Computed properties of NaCrNbS4 (P2/m)

This crystal was derived from AgCrWS4 (P2/m; itself made from KCr2S4 by substitution) by replacing Ag by Na, then replacing W by Nb.

How was it computed?
PBE: plane-wave DFT (GPAW), gave the structure
PET-OMat-S: machine-learned potential, relaxed for itself

Computing times, on virtual CPUs of a shared server
Method | k-points | One run
PBE (GPAW) | 10×11×5 | 3.2 min on 8 CPUs
PET-OMat-S | n/a | under 1 s on 1 CPU
One run is the wall time to compute the 7-atom cell from scratch, at fixed geometry with those k-points, plus any analysis of its bands, orbitals and charges, which differs between methods.

A machine-learned potential finds that this structure, once disturbed, distorts and gains at least 10 meV per atom. The density of states is a broadened average over interpolated bands, and can be 20% or more from the value at the Fermi level itself. The formation energy's elemental references include the S8 molecule. Bulk NaCrNbS4 was computed with parallel spins. At its relaxed geometry under PBE, one antiparallel start ends about 25 meV per magnetic atom higher, and no other order was tried.

Where are the atoms?
data_NaCrNbS4
_symmetry_space_group_name_H-M 'P2/m'
_symmetry_Int_Tables_number 10
_cell_length_a 5.845
_cell_length_b 3.455
_cell_length_c 7.383
_cell_angle_alpha 90
_cell_angle_beta 104.92
_cell_angle_gamma 90
loop_
_atom_site_label
_atom_site_fract_x
_atom_site_fract_y
_atom_site_fract_z
S1 0.279 0 0.3023
S2 0.2421 0.5 0.7081
Cr1 0.5 0.5 0.5
Na1 0.5 0 0
Nb1 0 0 0.5

What is known of its stability?
At 0 K, PET-OMat-S finds it unstable, with imaginary vibration at the zone centre (down to 86i cm⁻¹).

What does the calculation predict?
Property | PBE | PET-OMat-S
Formation energy (eV/atom) | −0.988 | −0.952
Spin moment per atom (μB) | 0.36 | n/a
Volume per atom (Å³) | 20.58 | 20.88
Bulk modulus (GPa) | n/a | 41
Density of states at E_F (states/eV per atom) | 0.26 | n/a

It has no band gap in PBE.